Relaxed structures: GaAl2Sb3

In GaAl2Sb3, one Sb atom in 15 (next to 4 Al) was replaced by Si, Ge or Se. All runs used one cell of 30 atoms, in which the atoms and the lattice relaxed.

Si substituting for Sb (next to 4 Al) in GaAl2Sb3 (I-4m2), 1 in 15, relaxed in r2SCAN (VASP):
{"group": "I-4", "cell": {"a": 9.723, "c": 18.306}, "sites": [["Al", "4f", 0, 0.5, 0.584], ["Al", "8g", 0.0926, 0.8156, 0.4228], ["Al", "8g", 0.0994, 0.7988, 0.0838], ["Ga", "2c", 0, 0.5, 0.25], ["Ga", "8g", 0.1017, 0.7987, 0.7499], ["Sb", "4e", 0, 0, 0.1676], ["Sb", "8g", 0.0967, 0.2984, 0.3339], ["Sb", "8g", 0.0999, 0.2968, 0.6661], ["Sb", "8g", 0.1038, 0.3012, 0.0008], ["Si", "2b", 0, 0, 0.5]]}

Si substituting for Sb (next to 4 Al) in GaAl2Sb3 (I-4m2), 1 in 15, relaxed in PBEsol (VASP):
{"group": "I-4", "cell": {"a": 9.698, "c": 18.242}, "sites": [["Al", "4e", 0, 0, 0.334], ["Al", "8g", 0.0927, 0.3156, 0.1728], ["Al", "8g", 0.0996, 0.2989, 0.8339], ["Ga", "2a", 0, 0, 0], ["Ga", "8g", 0.1018, 0.2986, 0.4998], ["Sb", "4f", 0, 0.5, 0.582], ["Sb", "8g", 0.0964, 0.7984, 0.0838], ["Sb", "8g", 0.1002, 0.7967, 0.4162], ["Sb", "8g", 0.1038, 0.8013, 0.751], ["Si", "2c", 0, 0.5, 0.25]]}

Ge substituting for Sb (next to 4 Al) in GaAl2Sb3 (I-4m2), 1 in 15, relaxed in r2SCAN (VASP):
{"group": "I-4", "cell": {"a": 9.729, "c": 18.317}, "sites": [["Al", "4e", 0, 0, 0.334], ["Al", "8g", 0.0934, 0.314, 0.1723], ["Al", "8g", 0.0997, 0.299, 0.8338], ["Ga", "2a", 0, 0, 0], ["Ga", "8g", 0.1014, 0.2989, 0.4999], ["Ge", "2c", 0, 0.5, 0.25], ["Sb", "4f", 0, 0.5, 0.5824], ["Sb", "8g", 0.097, 0.7985, 0.0838], ["Sb", "8g", 0.1001, 0.7971, 0.4162], ["Sb", "8g", 0.1031, 0.8011, 0.7508]]}

Ge substituting for Sb (next to 4 Al) in GaAl2Sb3 (I-4m2), 1 in 15, relaxed in PBEsol (VASP):
{"group": "I-4", "cell": {"a": 9.705, "c": 18.254}, "sites": [["Al", "4e", 0, 0, 0.3341], ["Al", "8g", 0.0934, 0.314, 0.1722], ["Al", "8g", 0.0999, 0.2992, 0.8339], ["Ga", "2a", 0, 0, 0], ["Ga", "8g", 0.1014, 0.2988, 0.4997], ["Ge", "2c", 0, 0.5, 0.25], ["Sb", "4f", 0, 0.5, 0.5821], ["Sb", "8g", 0.0967, 0.7986, 0.0837], ["Sb", "8g", 0.1004, 0.797, 0.4164], ["Sb", "8g", 0.103, 0.8012, 0.7509]]}

Se substituting for Sb (next to 4 Al) in GaAl2Sb3 (I-4m2), 1 in 15, relaxed in r2SCAN (VASP):
{"group": "I-4", "cell": {"a": 9.732, "c": 18.443}, "sites": [["Al", "4e", 0, 0, 0.3334], ["Al", "8g", 0.0972, 0.2979, 0.834], ["Al", "8g", 0.0978, 0.3059, 0.1674], ["Ga", "2a", 0, 0, 0], ["Ga", "8g", 0.1021, 0.2997, 0.5016], ["Sb", "4f", 0, 0.5, 0.5834], ["Sb", "8g", 0.0965, 0.7981, 0.4164], ["Sb", "8g", 0.0991, 0.7975, 0.0835], ["Sb", "8g", 0.1052, 0.8005, 0.7497], ["Se", "2c", 0, 0.5, 0.25]]}

Se substituting for Sb (next to 4 Al) in GaAl2Sb3 (I-4m2), 1 in 15, relaxed in PBEsol (VASP):
{"group": "I-4", "cell": {"a": 9.714, "c": 18.377}, "sites": [["Al", "4f", 0, 0.5, 0.5834], ["Al", "8g", 0.0969, 0.7976, 0.084], ["Al", "8g", 0.0977, 0.8064, 0.4175], ["Ga", "2c", 0, 0.5, 0.25], ["Ga", "8g", 0.1023, 0.7997, 0.7518], ["Sb", "4e", 0, 0, 0.1668], ["Sb", "8g", 0.0962, 0.2981, 0.6668], ["Sb", "8g", 0.0989, 0.2975, 0.3332], ["Sb", "8g", 0.1054, 0.3004, 0.9995], ["Se", "2b", 0, 0, 0.5]]}
